Relaxed structures from a DFT study of F on O's site in Dy2O3 (Ia-3)

They can include metastable forms and reference structures, such as a clean host or a free molecule. Learned potentials proposed many of the starting structures, and made any amorphous part.

A periodic cell (Dy32FO47, charge +1), relaxed in r2SCAN:
80
Lattice="0 0 -10.5989 0 10.5989 0 10.5989 0 0" pbc="T T T"
Dy 7.934 2.302 -10.594
Dy 0.005 5.316 -10.584
Dy 2.657 8.273 -10.585
Dy 5.308 10.593 -10.596
O 3.799 1.368 -9.565
O 6.797 3.928 -9.562
O 9.107 9.229 -9.562
O 1.498 6.672 -9.549
O 9.556 1.492 -9.232
O 1.046 3.798 -9.23
O 6.344 6.791 -9.231
O 4.253 9.102 -9.228
O 6.671 1.044 -9.112
O 3.925 4.253 -9.115
O 9.227 6.346 -9.104
O 1.37 9.56 -9.102
Dy 5.306 2.662 -8.312
Dy 0.002 7.939 -8.305
Dy 2.313 5.298 -7.951
Dy 7.611 5.297 -7.953
Dy 2.991 10.592 -7.96
Dy 8.277 10.596 -7.971
Dy 0.003 2.647 -7.605
Dy 5.3 7.944 -7.614
O 9.23 4.243 -6.794
O 3.926 6.346 -6.794
O 6.67 9.553 -6.794
O 1.384 1.046 -6.75
O 4.271 1.508 -6.689
O 6.346 3.799 -6.677
O 1.045 6.8 -6.673
O 9.546 9.086 -6.683
O 6.796 6.668 -6.351
O 3.803 9.231 -6.353
O 9.109 1.349 -6.345
O 1.505 3.923 -6.346
Dy 2.738 2.332 -5.38
Dy 10.558 10.506 -5.387
Dy 7.947 2.983 -5.303
Dy 0.002 5.305 -5.306
Dy 5.309 5.306 -5.304
Dy 2.655 7.613 -5.303
Dy 7.926 8.275 -5.298
Dy 5.301 10.585 -5.302
O 6.778 1.369 -4.259
O 3.809 3.931 -4.27
O 9.1 6.666 -4.255
O 1.5 9.27 -4.25
F 1.018 1.531 -3.949
O 9.587 3.772 -3.925
O 4.255 6.796 -3.93
O 6.342 9.101 -3.93
O 3.871 1.064 -3.827
O 6.682 4.246 -3.808
O 1.371 6.36 -3.808
O 9.232 9.562 -3.823
Dy 5.295 2.652 -2.995
Dy 0 7.949 -2.989
Dy 7.603 0.003 -2.655
Dy 2.991 5.308 -2.656
Dy 8.287 5.308 -2.655
Dy 2.362 10.537 -2.604
Dy 5.31 7.934 -2.311
Dy 10.541 2.714 -2.232
O 9.222 1.053 -1.497
O 1.364 4.268 -1.491
O 6.679 6.34 -1.504
O 3.931 9.544 -1.498
O 6.337 1.491 -1.377
O 4.247 3.807 -1.383
O 9.554 6.797 -1.376
O 1.061 9.091 -1.366
O 1.494 1.374 -1.119
O 3.806 6.672 -1.051
O 6.796 9.225 -1.053
O 9.107 3.929 -1.038
Dy 2.654 2.99 -0.01
Dy 5.3 5.3 -0.007
Dy 7.947 7.607 -0.002
Dy 0 10.596 -0.005

A periodic cell (Dy32FO47, charge -1), relaxed in r2SCAN:
80
Lattice="0 0 -10.5989 0 10.5989 0 10.5989 0 0" pbc="T T T"
Dy 10.593 5.315 -10.551
Dy 2.657 8.269 -10.586
O 3.811 1.373 -9.557
O 6.819 3.923 -9.58
O 9.108 9.232 -9.568
O 1.49 6.69 -9.529
O 9.55 1.493 -9.238
O 1.042 3.792 -9.217
O 6.344 6.785 -9.238
O 4.257 9.117 -9.227
O 6.68 1.044 -9.13
O 3.943 4.256 -9.118
O 9.221 6.374 -9.078
O 1.368 9.577 -9.082
Dy 5.31 2.658 -8.296
Dy 0.015 7.932 -8.281
Dy 2.329 5.305 -7.954
Dy 7.641 5.282 -7.954
Dy 8.269 10.59 -7.98
Dy 2.99 0.032 -7.928
Dy 0.013 2.637 -7.614
Dy 5.306 7.948 -7.627
O 9.256 4.209 -6.782
O 3.953 6.355 -6.808
O 6.669 9.549 -6.801
O 1.366 1.036 -6.722
O 4.275 1.519 -6.671
O 6.38 3.805 -6.698
O 1.076 6.787 -6.654
O 9.516 9.053 -6.698
O 1.539 3.906 -6.451
O 9.103 1.319 -6.352
O 6.828 6.673 -6.388
O 3.804 9.232 -6.36
Dy 10.558 10.458 -5.407
Dy 5.278 0.009 -5.315
Dy 7.952 2.969 -5.309
Dy 5.352 5.314 -5.313
Dy 2.665 7.612 -5.296
Dy 7.934 8.245 -5.291
Dy 2.604 2.416 -5.22
Dy 0.121 5.175 -5.184
O 3.979 3.896 -4.387
O 6.783 1.351 -4.266
O 1.509 9.256 -4.259
O 9.118 6.646 -4.229
F 0.848 1.288 -3.906
O 9.466 3.752 -3.904
O 4.263 6.765 -3.945
O 6.332 9.079 -3.936
O 3.869 1.029 -3.815
O 6.691 4.254 -3.805
O 1.394 6.445 -3.784
O 9.221 9.532 -3.839
Dy 5.306 2.642 -3.022
Dy 10.598 7.945 -2.98
Dy 2.919 5.147 -2.773
Dy 8.286 5.294 -2.651
Dy 7.619 10.592 -2.662
Dy 2.348 10.549 -2.603
Dy 0.116 2.82 -2.32
Dy 5.274 7.904 -2.317
O 9.245 1.032 -1.526
O 6.674 6.345 -1.505
O 3.927 9.546 -1.494
O 6.355 1.483 -1.39
O 4.27 3.79 -1.406
O 9.548 6.809 -1.353
O 1.058 9.1 -1.358
O 1.402 4.37 -1.328
O 1.512 1.391 -1.085
O 6.785 9.22 -1.054
O 9.148 3.941 -1.044
O 3.803 6.672 -1.025
Dy 5.307 0.005 -0.007
Dy 10.595 0.021 -0.027
Dy 7.977 2.309 -0.043
Dy 2.663 3.011 -0.004
Dy 5.286 5.299 -0.034
Dy 7.943 7.613 -0.002

A periodic cell (Dy32FO47, atomic moments summing to 0.6 μB), relaxed in r2SCAN:
80
Lattice="0 0 -10.5989 0 10.5989 0 10.5989 0 0" pbc="T T T"
Dy 5.306 0.015 -10.583
Dy 7.917 2.306 -10.573
Dy 0.019 5.315 -10.565
Dy 2.657 8.269 -10.586
O 3.78 1.38 -9.569
O 6.782 3.934 -9.56
O 9.113 9.232 -9.559
O 1.517 6.657 -9.538
O 9.549 1.489 -9.227
O 1.045 3.782 -9.217
O 3.912 4.31 -9.224
O 6.355 6.8 -9.242
O 4.258 9.104 -9.236
O 6.657 1.053 -9.095
O 9.233 6.35 -9.099
O 1.372 9.554 -9.105
Dy 5.218 2.728 -8.257
Dy 0.024 7.925 -8.299
Dy 8.267 0.001 -7.964
Dy 7.611 5.293 -7.952
Dy 3.008 10.578 -7.957
Dy 2.365 5.211 -7.881
Dy 10.591 2.65 -7.593
Dy 5.305 7.942 -7.619
O 1.41 1.059 -6.763
O 9.219 4.252 -6.788
O 3.913 6.408 -6.811
O 6.685 9.531 -6.79
O 4.356 1.364 -6.719
O 6.416 3.779 -6.688
O 1.042 6.785 -6.664
O 9.564 9.086 -6.68
O 6.782 6.652 -6.356
O 9.118 1.344 -6.338
O 1.386 3.916 -6.284
O 3.803 9.212 -6.342
Dy 2.843 2.431 -5.512
Dy 5.228 5.223 -5.382
Dy 10.585 10.521 -5.388
Dy 7.945 2.973 -5.296
Dy 10.576 5.314 -5.296
Dy 2.653 7.61 -5.303
Dy 7.93 8.262 -5.303
Dy 5.303 10.558 -5.293
O 6.784 1.354 -4.248
O 3.787 3.93 -4.187
O 9.084 6.677 -4.23
O 1.502 9.271 -4.25
O 3.876 1.073 -3.859
F 0.991 1.536 -3.95
O 9.564 3.779 -3.909
O 4.249 6.786 -3.943
O 6.368 9.08 -3.92
O 6.665 4.238 -3.82
O 1.357 6.368 -3.795
O 9.243 9.574 -3.826
Dy 5.29 2.65 -2.993
Dy 10.595 7.956 -2.979
Dy 8.271 5.301 -2.656
Dy 7.611 -0.001 -2.649
Dy 2.985 5.319 -2.648
Dy 2.367 10.566 -2.631
Dy 5.307 7.935 -2.324
Dy 10.54 2.714 -2.236
O 9.222 1.055 -1.49
O 1.356 4.271 -1.487
O 6.686 6.36 -1.516
O 3.932 9.561 -1.509
O 6.339 1.493 -1.373
O 4.256 3.809 -1.389
O 9.561 6.793 -1.367
O 1.063 9.102 -1.368
O 1.49 1.381 -1.13
O 3.815 6.688 -1.059
O 9.105 3.927 -1.028
O 6.792 9.232 -1.043
Dy 0.006 0.003 -0.001
Dy 2.655 3.003 -0.019
Dy 5.308 5.306 -0.027
Dy 7.953 7.614 -0.002

A periodic cell (Dy32FO47, atomic moments summing to 0.6 μB), relaxed in r2SCAN:
80
Lattice="0 0 -10.5989 0 10.5989 0 10.5989 0 0" pbc="T T T"
Dy 7.942 2.294 -10.572
Dy 0.009 5.296 -10.596
Dy 7.956 7.617 -10.595
Dy 2.667 8.275 -10.572
Dy 0.012 10.589 -10.573
O 3.794 1.371 -9.569
O 1.493 6.674 -9.55
O 6.801 3.932 -9.546
O 9.12 9.218 -9.54
O 9.576 1.495 -9.216
O 1.056 3.802 -9.229
O 6.353 6.792 -9.222
O 4.264 9.113 -9.221
O 6.669 1.045 -9.106
O 3.928 4.256 -9.11
O 9.236 6.338 -9.089
O 1.382 9.547 -9.074
Dy 5.316 2.664 -8.297
Dy -0.001 7.95 -8.273
Dy 2.322 5.312 -7.951
Dy 8.277 10.592 -7.962
Dy 2.981 0.003 -7.946
Dy 7.621 5.28 -7.926
Dy 0.008 2.652 -7.601
Dy 5.301 7.942 -7.609
O 9.248 4.25 -6.77
O 3.934 6.346 -6.778
O 6.662 9.547 -6.798
O 1.374 1.064 -6.713
O 4.268 1.504 -6.697
O 6.361 3.783 -6.652
O 1.069 6.823 -6.67
O 9.545 9.125 -6.644
O 9.082 1.376 -6.432
O 3.794 9.232 -6.357
O 1.526 3.944 -6.349
O 6.804 6.667 -6.346
Dy 2.755 2.354 -5.381
Dy 10.468 0.026 -5.26
Dy 0.019 5.33 -5.303
Dy 5.337 5.298 -5.292
Dy 2.657 7.636 -5.289
Dy 7.937 8.279 -5.288
Dy 5.293 10.584 -5.303
Dy 8.031 2.933 -5.212
O 6.69 1.384 -4.295
O 3.823 3.947 -4.262
O 9.11 6.673 -4.259
O 1.484 9.3 -4.231
F 1.165 1.595 -3.924
O 9.637 3.896 -3.905
O 4.271 6.811 -3.922
O 6.344 9.121 -3.93
O 3.878 1.063 -3.822
O 6.7 4.251 -3.783
O 1.394 6.378 -3.807
O 9.213 9.459 -3.779
Dy 5.299 2.656 -2.996
Dy 0.012 7.945 -2.97
Dy 7.671 0.085 -2.715
Dy 8.307 5.319 -2.652
Dy 2.991 5.311 -2.647
Dy 2.367 10.548 -2.598
Dy 10.458 2.627 -2.284
Dy 5.337 7.956 -2.304
O 1.352 4.25 -1.515
O 6.685 6.35 -1.491
O 3.942 9.549 -1.491
O 9.207 1.002 -1.368
O 6.344 1.513 -1.379
O 4.248 3.815 -1.375
O 9.564 6.793 -1.359
O 1.077 9.087 -1.345
O 1.479 1.371 -1.115
O 6.823 9.245 -1.052
O 9.099 3.909 -1.041
O 3.817 6.677 -1.04
Dy 5.328 0.001 -0.007
Dy 2.641 2.991 -0.024
Dy 5.31 5.301 0

A periodic cell (Dy32FO47, charge -1), relaxed in r2SCAN:
80
Lattice="0 0 -10.5989 0 10.5989 0 10.5989 0 0" pbc="T T T"
Dy 7.933 2.284 -10.591
Dy 2.66 8.272 -10.592
Dy 0.005 10.591 -10.58
O 3.772 1.367 -9.596
O 6.791 3.928 -9.562
O 1.486 6.673 -9.569
O 9.119 9.211 -9.55
O 9.575 1.499 -9.229
O 1.053 3.801 -9.249
O 6.343 6.783 -9.237
O 4.254 9.11 -9.241
O 6.656 1.044 -9.125
O 3.916 4.259 -9.141
O 9.232 6.33 -9.097
O 1.376 9.538 -9.086
Dy 5.302 2.664 -8.318
Dy 10.588 7.952 -8.28
Dy 2.965 0.005 -7.964
Dy 2.319 5.313 -7.974
Dy 8.271 10.594 -7.977
Dy 7.617 5.262 -7.93
Dy -0.001 2.654 -7.622
Dy 5.296 7.942 -7.631
O 9.252 4.25 -6.78
O 3.928 6.35 -6.801
O 6.647 9.547 -6.821
O 1.369 1.084 -6.733
O 4.253 1.496 -6.725
O 6.318 3.794 -6.686
O 1.073 6.831 -6.691
O 9.518 9.125 -6.661
O 9.074 1.38 -6.477
O 1.526 3.954 -6.372
O 6.797 6.666 -6.37
O 3.781 9.232 -6.385
Dy 2.753 2.363 -5.404
Dy 10.445 0.055 -5.25
Dy 0.01 5.34 -5.322
Dy 5.341 5.291 -5.314
Dy 2.651 7.648 -5.307
Dy 7.93 8.276 -5.306
Dy 5.279 10.584 -5.318
Dy 8.079 2.9 -5.17
O 6.638 1.401 -4.348
O 3.818 3.954 -4.279
O 9.102 6.675 -4.283
O 1.481 9.308 -4.232
O 6.336 9.127 -3.959
F 1.205 1.614 -3.937
O 9.671 3.954 -3.902
O 4.27 6.824 -3.944
O 3.869 1.063 -3.841
O 6.703 4.261 -3.799
O 1.395 6.391 -3.832
O 9.201 9.427 -3.798
Dy 5.299 2.659 -3.022
Dy 0.003 7.947 -2.988
Dy 7.7 0.136 -2.777
Dy 2.985 5.319 -2.667
Dy 8.313 5.316 -2.67
Dy 2.366 10.553 -2.614
Dy 10.4 2.575 -2.331
Dy 5.348 7.972 -2.326
O 1.364 4.282 -1.527
O 6.682 6.352 -1.507
O 3.937 9.545 -1.508
O 6.329 1.515 -1.404
O 4.241 3.818 -1.398
O 9.56 6.79 -1.374
O 1.072 9.085 -1.357
O 9.18 0.963 -1.332
O 1.46 1.365 -1.139
O 9.091 3.895 -1.054
O 3.819 6.682 -1.057
O 6.809 9.229 -1.038
Dy 2.62 2.99 -0.062
Dy 0.005 5.282 -0.026
Dy 5.308 5.297 -0.025
Dy 7.952 7.612 -0.008
Dy 5.329 10.596 -0.036

A periodic cell (Dy32FO47, charge -1), relaxed in r2SCAN:
80
Lattice="0 0 -10.5989 0 10.5989 0 10.5989 0 0" pbc="T T T"
Dy 10.589 5.317 -10.57
O 3.81 1.383 -9.565
O 6.812 3.933 -9.591
O 1.486 6.706 -9.559
O 9.101 9.234 -9.58
O 6.345 6.788 -9.258
O 9.554 1.501 -9.234
O 1.04 3.807 -9.222
O 4.251 9.119 -9.25
O 6.682 1.044 -9.15
O 3.943 4.267 -9.13
O 9.218 6.377 -9.097
O 1.367 9.583 -9.091
Dy 5.323 2.659 -8.322
Dy 0.009 7.942 -8.301
Dy 2.33 5.331 -7.988
Dy 7.643 5.282 -7.973
Dy 8.269 10.593 -7.991
Dy 3 0.023 -7.944
Dy 0.02 2.636 -7.615
Dy 5.306 7.948 -7.649
O 9.263 4.217 -6.791
O 3.958 6.346 -6.82
O 6.672 9.537 -6.821
O 1.393 1.058 -6.689
O 4.321 1.481 -6.711
O 6.379 3.804 -6.705
O 1.066 6.793 -6.674
O 9.511 9.052 -6.717
O 1.556 3.935 -6.462
O 9.107 1.324 -6.368
O 6.83 6.67 -6.413
O 3.807 9.219 -6.381
Dy 10.563 10.453 -5.42
Dy 2.707 2.483 -5.321
Dy 7.954 2.965 -5.313
Dy 5.377 5.336 -5.315
Dy 2.667 7.606 -5.311
Dy 7.938 8.243 -5.308
Dy 5.285 10.591 -5.326
Dy 0.097 5.189 -5.217
O 3.983 3.936 -4.376
O 6.79 1.347 -4.277
O 9.121 6.632 -4.26
O 1.523 9.245 -4.286
O 4.266 6.777 -3.956
O 6.335 9.073 -3.953
O 3.885 1.022 -3.855
O 9.466 3.769 -3.906
O 9.203 9.488 -3.856
O 6.693 4.247 -3.815
O 1.395 6.412 -3.806
F 0.459 1.044 -3.659
Dy 5.304 2.635 -3.029
Dy 0.005 7.945 -3.001
Dy 2.938 5.174 -2.754
Dy 8.284 5.299 -2.662
Dy 7.632 10.589 -2.675
Dy 2.321 0.007 -2.643
Dy 0.095 2.801 -2.323
Dy 5.269 7.928 -2.334
O 9.213 1.038 -1.495
O 6.665 6.356 -1.523
O 3.911 9.571 -1.519
O 6.348 1.489 -1.404
O 4.277 3.792 -1.409
O 1.397 4.374 -1.352
O 9.547 6.816 -1.374
O 1.044 9.115 -1.384
O 3.784 6.67 -1.061
O 6.778 9.227 -1.069
O 1.502 1.399 -1.05
O 9.131 3.952 -1.047
Dy 5.297 0.017 -0.03
Dy 10.59 0.028 -0.036
Dy 7.974 2.309 -0.048
Dy 2.655 3.017 -0.014
Dy 5.287 5.303 -0.047
Dy 7.94 7.619 -0.022
Dy 2.644 8.293 -0.023

A periodic cell (Dy64FO95, charge +1), relaxed in r2SCAN:
160
Lattice="-10.5989 -10.5989 0 -10.5989 0 -10.5989 0 -10.5989 -10.5989" pbc="T T T"
O -12.101 -11.97 -20.149
O -14.853 -14.405 -19.829
O -17.267 -16.944 -19.703
Dy -12.927 -10.598 -18.565
Dy -13.592 -15.899 -18.546
Dy -15.902 -13.251 -18.21
Dy -10.597 -7.952 -18.203
O -17.27 -14.855 -17.393
O -14.528 -11.648 -17.394
O -16.924 -19.69 -17.282
O -14.857 -17.393 -17.271
O -11.651 -12.112 -17.279
O -9.212 -9.554 -17.343
O -19.691 -17.279 -16.942
O -14.402 -14.526 -16.943
O -12.084 -9.251 -16.938
Dy -10.636 -10.693 -15.981
Dy -7.862 -8.268 -15.972
Dy -13.251 -18.208 -15.897
Dy -15.891 -15.889 -15.896
Dy -10.6 -15.895 -15.897
Dy -18.55 -13.588 -15.899
Dy -13.272 -12.917 -15.892
O -14.421 -19.828 -14.851
O -17.392 -17.265 -14.864
O -14.403 -9.231 -14.856
O -12.096 -14.518 -14.848
O -9.096 -11.926 -14.847
O -11.647 -17.389 -14.527
O -16.944 -14.4 -14.525
O -14.853 -12.095 -14.525
F -9.586 -9.067 -14.547
O -11.61 -6.834 -14.524
O -14.53 -16.946 -14.396
O -19.827 -14.856 -14.402
O -9.227 -14.833 -14.4
O -11.962 -11.629 -14.416
O -6.728 -9.535 -14.425
Dy -15.902 -18.544 -13.589
Dy -10.603 -13.249 -13.583
Dy -12.907 -5.294 -13.255
Dy -18.204 -15.887 -13.249
Dy -12.908 -15.898 -13.245
Dy -8.237 -10.658 -13.201
Dy -13.594 -10.6 -13.25
Dy -2.99 -10.599 -13.248
Dy -10.6 -18.546 -12.91
Dy -5.285 -13.266 -12.907
Dy -15.901 -13.247 -12.904
Dy -10.655 -7.888 -12.827
O -11.976 -20.149 -12.094
O -9.23 -16.94 -12.095
O -14.528 -14.851 -12.094
O -6.664 -11.656 -12.096
O -17.272 -11.642 -12.094
O -11.972 -9.548 -12.096
O -9.234 -6.332 -12.088
O -11.64 -14.398 -11.969
O -20.158 -12.096 -11.967
O -9.535 -12.105 -11.964
O -14.852 -9.105 -11.974
O -4.265 -9.105 -11.972
O -6.353 -6.792 -11.976
O -11.646 -3.807 -11.971
O -9.104 -9.221 -11.72
O -12.097 -17.269 -11.642
O -17.399 -14.522 -11.642
O -6.79 -14.53 -11.647
O -14.403 -11.971 -11.643
O -3.804 -11.972 -11.646
O -12.09 -6.673 -11.635
Dy -10.604 -21.195 -10.604
Dy -7.949 -18.206 -10.606
Dy -15.899 -15.896 -10.6
Dy -10.603 -15.904 -10.595
Dy -13.249 -13.592 -10.598
Dy -18.548 -12.9 -10.603
Dy -7.944 -12.929 -10.579
Dy -15.902 -10.6 -10.603
Dy -10.598 -10.606 -10.598
Dy -5.29 -10.602 -10.588
Dy -13.26 -8.304 -10.587
Dy -2.653 -8.286 -10.603
Dy -7.947 -7.607 -10.603
Dy -10.591 -5.278 -10.583
Dy -13.25 -2.99 -10.599
O -12.088 -11.969 -9.562
O -17.394 -9.224 -9.551
O -6.806 -9.232 -9.566
O -14.395 -6.671 -9.56
O -3.809 -6.672 -9.554
O -9.103 -14.532 -9.55
O -9.1 -3.922 -9.549
O -9.552 -17.402 -9.222
O -14.856 -14.403 -9.224
O -16.946 -12.093 -9.224
O -6.344 -12.098 -9.228
O -11.634 -9.106 -9.233
O -1.052 -9.103 -9.221
O -9.556 -6.798 -9.231
O -11.971 -14.852 -9.099
O -9.226 -11.644 -9.108
O -14.52 -9.558 -9.107
O -3.935 -9.552 -9.104
O -6.68 -6.345 -9.108
O -11.973 -4.255 -9.103
O -9.232 -1.036 -9.093
Dy -10.6 -13.25 -8.29
Dy -15.883 -7.942 -8.308
Dy -5.308 -7.945 -8.292
Dy -10.596 -2.66 -8.306
Dy -8.289 -15.897 -7.953
Dy -18.203 -10.606 -7.959
Dy -2.988 -5.304 -7.951
Dy -12.901 -10.601 -7.948
Dy -7.61 -10.598 -7.946
Dy -8.291 -5.302 -7.944
Dy -10.6 -7.948 -7.603
Dy -5.298 -2.652 -7.606
O -14.527 -11.641 -6.793
O -9.23 -9.554 -6.796
O -1.367 -6.358 -6.793
O -11.974 -6.34 -6.792
O -6.675 -4.251 -6.792
O -9.556 -14.409 -6.671
O -11.648 -12.099 -6.673
O -6.349 -9.102 -6.675
O -4.253 -6.801 -6.673
O -9.556 -3.79 -6.67
O -6.797 -11.973 -6.347
O -12.101 -9.227 -6.345
O -9.105 -6.667 -6.343
O -3.802 -3.93 -6.347
O -6.798 -1.366 -6.345
Dy -10.592 -15.896 -5.303
Dy -13.249 -12.91 -5.3
Dy -10.602 -10.598 -5.299
Dy -5.308 -10.597 -5.302
Dy -7.954 -8.291 -5.298
Dy -2.652 -7.618 -5.303
Dy -5.299 -5.302 -5.301
Dy -7.944 -2.989 -5.299
Dy -5.292 -0.015 -5.3
O -9.107 -11.972 -4.254
O -6.793 -6.671 -4.257
O -1.497 -3.941 -4.258
O -9.558 -9.103 -3.928
O -6.343 -3.802 -3.927
O -4.261 -1.496 -3.927
O -11.975 -11.65 -3.804
O -6.675 -9.555 -3.804
O -3.914 -6.351 -3.81
Dy -10.599 -13.247 -2.991
Dy -5.304 -7.952 -2.996
Dy -8.296 -10.597 -2.65
Dy -7.61 -5.303 -2.652
O -3.918 -4.265 -1.501
O -6.342 -6.796 -1.376
O -9.108 -9.226 -1.043
Dy -5.301 -5.302 -0.002

A periodic cell (Dy64FO95, atomic moments summing to 0.6 μB), relaxed in r2SCAN:
160
Lattice="-10.5989 -10.5989 0 -10.5989 0 -10.5989 0 -10.5989 -10.5989" pbc="T T T"
O -12.096 -11.971 -20.149
O -17.279 -16.895 -19.807
O -14.847 -14.398 -19.837
Dy -12.921 -10.602 -18.561
Dy -13.582 -15.9 -18.545
Dy -15.897 -13.246 -18.214
Dy -10.602 -7.953 -18.191
O -17.282 -14.785 -17.41
O -14.522 -11.644 -17.389
O -9.19 -9.547 -17.355
O -16.848 -19.828 -17.313
O -14.779 -17.407 -17.285
O -11.644 -12.112 -17.274
O -14.418 -14.538 -16.954
O -19.804 -17.29 -16.89
O -12.082 -9.253 -16.933
Dy -18.363 -18.779 -16.093
Dy -15.967 -15.965 -15.97
Dy -10.615 -10.68 -15.98
Dy -13.248 -18.216 -15.893
Dy -10.602 -15.9 -15.895
Dy -18.549 -13.585 -15.897
Dy -13.279 -12.932 -15.896
O -9.094 -11.934 -14.851
O -14.402 -9.235 -14.855
O -14.414 -19.84 -14.843
O -17.411 -17.274 -14.775
O -12.097 -14.522 -14.848
O -11.642 -17.389 -14.523
O -16.955 -14.415 -14.533
O -14.85 -12.099 -14.525
O -6.721 -9.529 -14.451
F -9.612 -9.074 -14.542
O -11.634 -6.828 -14.51
O -14.54 -16.961 -14.411
O -19.839 -14.852 -14.393
O -9.228 -14.838 -14.399
O -11.958 -11.631 -14.419
Dy -15.906 -18.547 -13.582
Dy -10.602 -13.252 -13.582
Dy -12.921 -15.905 -13.254
Dy -18.211 -15.884 -13.239
Dy -13.592 -10.601 -13.248
Dy -8.233 -10.636 -13.227
Dy -2.989 -10.601 -13.246
Dy -12.911 -5.294 -13.246
Dy -10.602 -18.546 -12.905
Dy -15.902 -13.258 -12.914
Dy -5.288 -13.26 -12.91
Dy -10.656 -7.892 -12.831
O -11.974 -20.154 -12.09
O -9.23 -16.94 -12.098
O -14.528 -14.856 -12.092
O -17.27 -11.645 -12.096
O -6.667 -11.641 -12.106
O -11.973 -9.55 -12.088
O -9.239 -6.336 -12.078
O -11.642 -14.402 -11.969
O -20.157 -12.095 -11.964
O -9.536 -12.1 -11.969
O -14.853 -9.105 -11.973
O -4.261 -9.108 -11.965
O -6.347 -6.797 -11.95
O -11.639 -3.808 -11.964
O -6.788 -14.521 -11.663
O -9.102 -9.221 -11.719
O -12.099 -17.269 -11.642
O -17.391 -14.521 -11.633
O -14.4 -11.973 -11.645
O -3.805 -11.97 -11.638
O -12.091 -6.676 -11.626
Dy -10.596 -21.189 -10.595
Dy -7.948 -18.199 -10.609
Dy -10.586 -15.902 -10.582
Dy -13.247 -13.594 -10.597
Dy -18.542 -12.902 -10.603
Dy -7.948 -12.937 -10.58
Dy -15.895 -10.589 -10.588
Dy -10.597 -10.609 -10.596
Dy -5.294 -10.602 -10.591
Dy -13.279 -8.302 -10.567
Dy -2.651 -8.288 -10.601
Dy -7.947 -7.609 -10.601
Dy -10.594 -5.283 -10.58
Dy -5.3 -5.299 -10.596
Dy -13.247 -2.989 -10.597
O -12.084 -11.973 -9.56
O -17.405 -9.22 -9.557
O -6.806 -9.232 -9.564
O -14.406 -6.663 -9.558
O -3.809 -6.677 -9.551
O -9.087 -14.546 -9.54
O -9.096 -3.926 -9.55
O -9.553 -17.414 -9.213
O -14.851 -14.407 -9.225
O -16.939 -12.1 -9.226
O -6.346 -12.095 -9.234
O -11.637 -9.108 -9.23
O -1.058 -9.108 -9.22
O -9.555 -6.801 -9.227
O -11.969 -14.859 -9.097
O -9.225 -11.649 -9.106
O -14.531 -9.551 -9.095
O -3.936 -9.558 -9.099
O -6.679 -6.348 -9.101
O -11.965 -4.25 -9.102
O -9.229 -1.046 -9.097
Dy -10.583 -13.271 -8.285
Dy -15.959 -7.882 -8.26
Dy -5.308 -7.948 -8.292
Dy -10.592 -2.659 -8.302
Dy -18.186 -10.619 -7.956
Dy -8.242 -15.973 -7.891
Dy -12.913 -10.602 -7.949
Dy -7.611 -10.601 -7.948
Dy -8.29 -5.306 -7.943
Dy -2.993 -5.307 -7.949
Dy -10.6 -7.953 -7.604
Dy -5.294 -2.662 -7.606
O -14.518 -11.668 -6.791
O -9.227 -9.556 -6.797
O -1.396 -6.36 -6.788
O -11.951 -6.338 -6.795
O -6.673 -4.267 -6.791
O -9.554 -14.422 -6.661
O -11.635 -12.104 -6.672
O -6.345 -9.103 -6.675
O -4.26 -6.809 -6.67
O -9.555 -3.797 -6.67
O -6.8 -11.955 -6.342
O -12.094 -9.234 -6.346
O -9.101 -6.671 -6.34
O -3.8 -3.939 -6.343
O -6.793 -1.406 -6.344
Dy -13.241 -12.914 -5.301
Dy -10.599 -10.603 -5.301
Dy -5.305 -10.601 -5.301
Dy -7.952 -8.294 -5.3
Dy -2.654 -7.618 -5.297
Dy -5.297 -5.307 -5.3
Dy -0.016 -5.29 -5.299
Dy -7.944 -2.999 -5.3
Dy -5.293 -0.038 -5.29
O -6.796 -6.673 -4.263
O -9.106 -11.969 -4.248
O -1.513 -3.932 -4.235
O -9.557 -9.101 -3.928
O -6.339 -3.805 -3.932
O -4.237 -1.518 -3.917
O -11.969 -11.644 -3.802
O -6.674 -9.556 -3.805
O -3.918 -6.351 -3.806
Dy -10.599 -13.246 -2.985
Dy -5.301 -7.954 -2.997
Dy -7.607 -5.301 -2.654
Dy -8.293 -10.599 -2.649
O -3.912 -4.244 -1.515
O -6.342 -6.795 -1.402
O -9.11 -9.228 -1.051
Dy -5.291 -5.3 -0.022
